Relaxed structures: Ga8P5Sb3

One point defect at a time was put into Ga8P5Sb3: P vacancy (site 2 of 3); Ga vacancy (next to 4 P); P-on-Sb antisite. The perfect cell has 32 atoms. Its lattice was held, and the atoms relaxed.

A neutral P vacancy (site 2 of 3) in Ga8P5Sb3 (R3), 32-atom cell, relaxed in r2SCAN:
{"group": "R3", "cell": {"a": 9.9, "c": 24.316}, "sites": [["Ga", "3a", 0, 0, 0.1368], ["Ga", "3a", 0, 0, 0.4179], ["Ga", "3a", 0, 0, 0.5817], ["Ga", "3a", 0, 0, 0.922], ["Ga", "9b", 0.0237, 0.2683, 0.1837], ["Ga", "9b", 0.0357, 0.2668, 0.689], ["Ga", "9b", 0.1257, 0.7152, 0.4707], ["Ga", "9b", 0.1329, 0.7326, 0.9747], ["P", "3a", 0, 0, 0.3214], ["P", "3a", 0, 0, 0.6778], ["P", "3a", 0, 0, 0.8244], ["P", "9b", 0.0157, 0.2594, 0.936], ["P", "9b", 0.0318, 0.2627, 0.4349], ["Sb", "9b", 0.0868, 0.6951, 0.2252], ["Sb", "9b", 0.1105, 0.6827, 0.7303]]}

A neutral P vacancy (site 2 of 3) in Ga8P5Sb3 (R3), 32-atom cell, relaxed in PBEsol:
{"group": "R3", "cell": {"a": 9.821, "c": 24.188}, "sites": [["Ga", "3a", 0, 0, 0.0776], ["Ga", "3a", 0, 0, 0.4184], ["Ga", "3a", 0, 0, 0.5824], ["Ga", "3a", 0, 0, 0.8535], ["Ga", "9b", 0.0453, 0.79, 0.1977], ["Ga", "9b", 0.0654, 0.5978, 0.3586], ["Ga", "9b", 0.0861, 0.3995, 0.4829], ["Ga", "9b", 0.1036, 0.3993, 0.9777], ["P", "3a", 0, 0, 0.1763], ["P", "3a", 0, 0, 0.3213], ["P", "3a", 0, 0, 0.6796], ["P", "9b", 0.087, 0.411, 0.7314], ["P", "9b", 0.1018, 0.4053, 0.2324], ["Sb", "9b", 0.009, 0.7826, 0.9362], ["Sb", "9b", 0.0262, 0.7511, 0.4416]]}

A neutral Ga vacancy (next to 4 P) in Ga8P5Sb3 (R3), 32-atom cell, relaxed in r2SCAN:
{"group": "R3", "cell": {"a": 9.9, "c": 24.316}, "sites": [["Ga", "3a", 0, 0, 0.0879], ["Ga", "3a", 0, 0, 0.5853], ["Ga", "3a", 0, 0, 0.9211], ["Ga", "9b", 0.0148, 0.2548, 0.1888], ["Ga", "9b", 0.0523, 0.2687, 0.6907], ["Ga", "9b", 0.1363, 0.7379, 0.472], ["Ga", "9b", 0.1463, 0.7262, 0.9708], ["P", "3a", 0, 0, 0.1848], ["P", "3a", 0, 0, 0.3359], ["P", "3a", 0, 0, 0.6808], ["P", "3a", 0, 0, 0.8233], ["P", "9b", 0.0077, 0.2846, 0.437], ["P", "9b", 0.0159, 0.2575, 0.9393], ["Sb", "9b", 0.0089, 0.7442, 0.0615], ["Sb", "9b", 0.0931, 0.6962, 0.2255]]}

A neutral Ga vacancy (next to 4 P) in Ga8P5Sb3 (R3), 32-atom cell, relaxed in PBEsol:
{"group": "R3", "cell": {"a": 9.821, "c": 24.188}, "sites": [["Ga", "3a", 0, 0, 0.0787], ["Ga", "3a", 0, 0, 0.4131], ["Ga", "3a", 0, 0, 0.91], ["Ga", "9b", 0.0624, 0.8183, 0.6963], ["Ga", "9b", 0.0651, 0.5957, 0.8618], ["Ga", "9b", 0.0903, 0.4111, 0.4791], ["Ga", "9b", 0.1146, 0.3982, 0.9761], ["P", "3a", 0, 0, 0.1774], ["P", "3a", 0, 0, 0.3168], ["P", "3a", 0, 0, 0.6584], ["P", "3a", 0, 0, 0.8121], ["P", "9b", 0.0622, 0.3911, 0.2311], ["P", "9b", 0.0886, 0.4114, 0.7284], ["Sb", "9b", 0.029, 0.7581, 0.4407], ["Sb", "9b", 0.0792, 0.677, 0.6056]]}

A neutral P-on-Sb antisite in Ga8P5Sb3 (R3), 32-atom cell, relaxed in r2SCAN:
32
Lattice="-4.9499 8.5734 0 4.9499 8.5734 0 0 -5.7156 -8.1052" pbc="T T T"
P 0.032 0.006 -7.773
Ga -2.448 0.23 -7.562
Ga 0.996 -2.265 -7.523
Ga 1.463 2.025 -7.532
Sb -2.42 2.648 -6.652
Sb -1.432 9.302 -6.676
Sb 3.819 5.152 -6.602
Ga -0.028 5.733 -5.953
Ga -0.012 11.422 -6.048
P -2.505 5.882 -5.555
P 1.066 3.476 -5.516
P 1.413 7.776 -5.513
Ga -0.717 2.192 -4.69
Ga -2.685 8.048 -4.705
Ga 3.282 6.747 -4.537
P -0.035 -0.057 -4.217
P -0.005 11.468 -3.718
Ga -3.467 4.858 -3.507
Ga 0.988 9.202 -3.49
Ga 2.494 3.26 -3.45
Sb -1.369 3.652 -2.582
P 2.537 5.456 -2.607
Sb -1.073 7.942 -2.592
Ga 0.224 5.697 -1.993
Ga 0.002 0.025 -1.871
P 1.436 2.095 -1.478
P -3.882 6.316 -1.508
P 2.446 8.786 -1.486
Ga -0.815 13.691 -0.812
Ga -1.549 9.695 -0.663
Ga 2.272 10.966 -0.653
P -0.027 11.474 -0.218

A neutral P-on-Sb antisite in Ga8P5Sb3 (R3), 32-atom cell, relaxed in PBEsol:
32
Lattice="-4.9103 8.5048 0 4.9103 8.5048 0 0 -5.6699 -8.0626" pbc="T T T"
P 0.033 0.009 -7.675
Ga 0.999 -2.244 -7.493
Ga -2.43 0.206 -7.53
Ga 1.446 2.024 -7.499
Sb -2.398 2.637 -6.62
Sb 3.767 5.112 -6.561
Sb -1.404 9.211 -6.64
Ga -0.015 11.335 -5.992
Ga -0.028 5.686 -5.911
P 1.082 3.465 -5.501
P -2.485 5.79 -5.545
P 1.367 7.731 -5.501
Ga -0.703 2.17 -4.672
Ga -2.673 7.961 -4.695
Ga 3.24 6.707 -4.507
P -0.037 -0.062 -4.193
P -0.006 11.377 -3.653
Ga -3.448 4.83 -3.496
Ga 0.991 9.137 -3.481
Ga 2.468 3.226 -3.439
Sb -1.34 3.621 -2.563
P 2.519 5.425 -2.59
Sb -1.078 7.866 -2.579
Ga 0.233 5.659 -1.946
Ga 0.004 0.028 -1.841
P 1.394 2.092 -1.486
P -3.814 6.289 -1.513
P 2.428 8.678 -1.495
Ga -0.793 13.587 -0.824
Ga -1.539 9.626 -0.673
Ga 2.248 10.866 -0.664
P -0.028 11.389 -0.223
